Hexagonal LiIr2Tl from first principles

This crystal was derived from LiCo2Tl (P63/mmc; itself made from LiCu2Sn by substitution) by replacing Co by Ir.

How was it computed?
We optimised the atoms and lattice with plane-wave PBEsol in VASP, keeping the symmetry. For comparison we relaxed it with the machine-learned potential SevenNet-l3i5.

Computing times, on virtual CPUs of a shared server
Method | k-points | One run
PBEsol (VASP) | 11×11×5 | 1.9 min on 1 CPU
SevenNet-l3i5 | n/a | under 1 s on 1 CPU
One run is the wall time to compute the 8-atom cell from scratch, at fixed geometry with those k-points, plus any analysis of its bands, orbitals and charges, which differs between methods.

A machine-learned potential finds that this structure, once disturbed, distorts and gains at least 77 meV per atom. The density of states is a broadened average over interpolated bands, and can be 20% or more from the value at the Fermi level itself.

What does the calculation predict?
Formation energy (eV/atom): PBEsol gives 0.312, SevenNet-l3i5 gives 0.190
Volume per atom (Å³): PBEsol gives 16.40, SevenNet-l3i5 gives 17.05
Density of states at E_F (states/eV per atom): PBEsol gives 1.05

It has no band gap in PBEsol, and the states at the Fermi level are mainly Ir d.

What is known of its stability?
At 0 K, SevenNet-l3i5 finds almost no stiffness against one strain. In PBEsol it is unstable against its elements.

Where are the atoms?
The crystal is hexagonal (P63/mmc). Its primitive cell in extended XYZ format, in Å:
8
Lattice="4.3644 0 0 -2.1822 3.7797 0 0 0 7.9526" pbc="T T T"
Li 0 0 3.976
Li 0 0 0
Ir 2.182 1.26 3.254
Ir 0 2.52 7.23
Ir 2.182 1.26 0.722
Ir 0 2.52 4.699
Tl 2.182 1.26 5.964
Tl 0 2.52 1.988